Relaxed structures: Co5Cu

Films of Co5Cu with (11-20) faces were cut to different thicknesses. Each has the bulk's composition, and bare surfaces. The in-plane lattice was held at the bulk's, and all atoms relaxed.

Co5Cu (P-6m2), spin-polarized, relaxed in r2SCAN:
{"group": "P-6m2", "cell": {"a": 2.473, "c": 12.267}, "sites": [["Co", "1c", "1/3", "2/3", 0], ["Co", "2g", 0, 0, 0.1661], ["Co", "2h", "1/3", "2/3", 0.3272], ["Cu", "1b", 0, 0, 0.5]]}

The (11-20) surface of Co5Cu (P-6m2), 3.7 Å film, spin-polarized, relaxed in r2SCAN:
18
Lattice="12.2668 0 0 0 4.283 0 0 0 15.4602" pbc="T T F"
Cu 6.133 2.15 6.522
Co 0 0.678 6.578
Co 4.016 0.738 6.604
Co 8.251 0.738 6.604
Co 2.022 2.136 6.565
Co 10.244 2.136 6.565
Co 2.011 0.026 7.73
Co 10.256 0.026 7.73
Co 0 2.754 7.73
Co 4.016 2.872 7.73
Co 8.251 2.872 7.73
Cu 6.133 4.276 7.73
Co 0 0.678 8.882
Co 4.016 0.738 8.856
Co 8.251 0.738 8.856
Co 2.022 2.136 8.895
Cu 6.133 2.15 8.938
Co 10.244 2.136 8.895

The (11-20) surface of Co5Cu (P-6m2), 3.7 Å film, spin-polarized, relaxed in PBEsol:
18
Lattice="12.0427 0 0 0 4.2618 0 0 0 15.4602" pbc="T T F"
Cu 6.021 2.154 6.521
Co 0 0.747 6.577
Co 3.937 0.761 6.619
Co 8.106 0.761 6.619
Co 1.983 2.056 6.578
Co 10.059 2.056 6.578
Co 0 2.858 7.73
Co 3.921 2.87 7.73
Co 8.122 2.87 7.73
Co 1.964 4.215 7.73
Co 10.079 4.215 7.73
Cu 6.021 4.257 7.73
Co 3.937 0.761 8.842
Co 8.106 0.761 8.842
Co 0 0.747 8.883
Co 1.983 2.056 8.882
Co 10.059 2.056 8.882
Cu 6.021 2.154 8.94

The (11-20) surface of Co5Cu (P-6m2), 4.9 Å film, spin-polarized, relaxed in r2SCAN:
24
Lattice="12.2668 0 0 0 4.283 0 0 0 16.6902" pbc="T T F"
Cu 6.133 2.143 6.523
Co 0 0.724 6.597
Co 4.021 0.751 6.628
Co 8.245 0.751 6.628
Co 2.026 2.108 6.602
Co 10.241 2.108 6.602
Co 2.024 0.007 7.686
Co 10.242 0.007 7.686
Co 0 2.827 7.683
Co 4.014 2.859 7.675
Co 8.253 2.859 7.675
Cu 6.133 4.271 7.679
Co 0 0.686 9.007
Co 4.014 0.717 9.015
Co 8.253 0.717 9.015
Co 2.024 2.148 9.005
Cu 6.133 2.129 9.011
Co 10.242 2.148 9.005
Co 0 2.865 10.093
Co 4.021 2.893 10.062
Co 8.245 2.893 10.062
Co 2.026 4.25 10.088
Co 10.241 4.25 10.088
Cu 6.133 0.001 10.168

The (11-20) surface of Co5Cu (P-6m2), 4.9 Å film, spin-polarized, relaxed in PBEsol:
24
Lattice="12.0427 0 0 0 4.2618 0 0 0 16.6902" pbc="T T F"
Cu 6.021 2.148 6.524
Co 0 0.744 6.611
Co 3.933 0.764 6.642
Co 8.11 0.764 6.642
Co 1.972 2.062 6.614
Co 10.07 2.062 6.614
Cu 6.021 0 7.677
Co 0 2.858 7.691
Co 3.945 2.858 7.686
Co 8.097 2.858 7.686
Co 1.988 4.226 7.691
Co 10.054 4.226 7.691
Co 0 0.727 8.999
Co 3.945 0.727 9.004
Co 8.097 0.727 9.004
Co 1.988 2.095 8.999
Cu 6.021 2.131 9.013
Co 10.054 2.095 8.999
Co 3.933 2.895 10.048
Co 8.11 2.895 10.048
Co 0 2.875 10.079
Co 1.972 4.193 10.076
Co 10.07 4.193 10.076
Cu 6.021 0.017 10.166

The (11-20) surface of Co5Cu (P-6m2), 6.2 Å film, spin-polarized, relaxed in r2SCAN:
30
Lattice="12.2668 0 0 0 4.283 0 0 0 17.9203" pbc="T T F"
Cu 6.133 2.129 6.512
Co 0 0.734 6.584
Co 4.024 0.727 6.614
Co 8.243 0.727 6.614
Co 2.03 2.139 6.593
Co 10.237 2.139 6.593
Co 2.012 0.022 7.688
Co 10.255 0.022 7.688
Co 0 2.844 7.681
Co 4.016 2.85 7.694
Co 8.251 2.85 7.694
Cu 6.133 4.258 7.685
Co 0 0.71 8.96
Co 3.985 0.691 8.96
Co 8.282 0.691 8.96
Cu 6.133 2.125 8.96
Co 2.021 2.15 8.96
Co 10.246 2.15 8.96
Co 2.012 0.022 10.232
Co 10.255 0.022 10.232
Co 0 2.844 10.239
Co 4.016 2.85 10.226
Co 8.251 2.85 10.226
Cu 6.133 4.258 10.235
Co 0 0.734 11.337
Co 4.024 0.727 11.307
Co 8.243 0.727 11.307
Co 2.03 2.139 11.327
Co 10.237 2.139 11.327
Cu 6.133 2.129 11.408

The (11-20) surface of Co5Cu (P-6m2), 6.2 Å film, spin-polarized, relaxed in PBEsol:
30
Lattice="12.0427 0 0 0 4.2618 0 0 0 17.9203" pbc="T T F"
Cu 6.021 2.14 6.505
Co 0 0.724 6.584
Co 3.935 0.75 6.623
Co 8.107 0.75 6.623
Co 1.984 2.089 6.583
Co 10.059 2.089 6.583
Co 0 2.841 7.7
Co 3.931 2.852 7.696
Co 8.112 2.852 7.696
Co 1.978 4.249 7.696
Co 10.065 4.249 7.696
Cu 6.021 4.255 7.685
Co 0 0.702 8.96
Co 3.924 0.702 8.96
Co 8.119 0.702 8.96
Co 1.988 2.133 8.96
Cu 6.021 2.138 8.96
Co 10.055 2.133 8.96
Co 0 2.841 10.22
Co 3.931 2.852 10.224
Co 8.112 2.852 10.224
Co 1.978 4.249 10.224
Co 10.065 4.249 10.224
Cu 6.021 4.255 10.236
Co 0 0.724 11.336
Co 3.935 0.75 11.297
Co 8.107 0.75 11.297
Co 1.984 2.089 11.338
Co 10.059 2.089 11.338
Cu 6.021 2.14 11.416

The (11-20) surface of Co5Cu (P-6m2), 7.4 Å film, spin-polarized, relaxed in r2SCAN:
36
Lattice="12.2668 0 0 0 4.283 0 0 0 19.1504" pbc="T T F"
Cu 6.133 2.143 6.502
Co 0 0.719 6.582
Co 4.028 0.737 6.615
Co 8.239 0.737 6.615
Co 2.029 2.126 6.586
Co 10.238 2.126 6.586
Co 2.02 0.014 7.666
Co 10.246 0.014 7.666
Co 0 2.829 7.656
Co 4.017 2.859 7.671
Co 8.249 2.859 7.671
Cu 6.133 4.269 7.68
Co 0 0.689 8.957
Co 3.985 0.712 8.974
Co 8.282 0.712 8.974
Co 2.024 2.148 8.961
Cu 6.133 2.142 8.963
Co 10.243 2.148 8.961
Co 2.024 0.006 10.189
Cu 6.133 0 10.187
Co 10.243 0.006 10.189
Co 0 2.831 10.193
Co 3.985 2.853 10.177
Co 8.282 2.853 10.177
Co 0 0.687 11.495
Co 4.017 0.718 11.48
Co 8.249 0.718 11.48
Cu 6.133 2.127 11.47
Co 2.02 2.156 11.484
Co 10.246 2.156 11.484
Co 4.028 2.878 12.536
Co 8.239 2.878 12.536
Cu 6.133 0.001 12.648
Co 0 2.861 12.568
Co 2.029 4.267 12.564
Co 10.238 4.267 12.564

The (11-20) surface of Co5Cu (P-6m2), 7.4 Å film, spin-polarized, relaxed in PBEsol:
36
Lattice="12.0427 0 0 0 4.2618 0 0 0 19.1504" pbc="T T F"
Cu 6.021 2.141 6.501
Co 0 0.725 6.598
Co 3.935 0.75 6.631
Co 8.108 0.75 6.631
Co 1.979 2.088 6.597
Co 10.064 2.088 6.597
Co 0 2.842 7.697
Co 3.936 2.846 7.683
Co 8.107 2.846 7.683
Co 1.984 4.25 7.699
Cu 6.021 4.254 7.674
Co 10.058 4.25 7.699
Co 0 0.708 8.966
Co 3.926 0.71 8.969
Co 8.117 0.71 8.969
Co 1.987 2.13 8.966
Cu 6.021 2.14 8.959
Co 10.056 2.13 8.966
Cu 6.021 0.009 10.192
Co 0 2.838 10.184
Co 3.926 2.841 10.181
Co 8.117 2.841 10.181
Co 1.987 4.261 10.185
Co 10.056 4.261 10.185
Co 0 0.711 11.454
Co 3.936 0.715 11.468
Co 8.107 0.715 11.468
Co 1.984 2.119 11.451
Cu 6.021 2.123 11.477
Co 10.058 2.119 11.451
Co 3.935 2.881 12.519
Co 8.108 2.881 12.519
Cu 6.021 0.01 12.649
Co 0 2.856 12.552
Co 1.979 4.219 12.553
Co 10.064 4.219 12.553
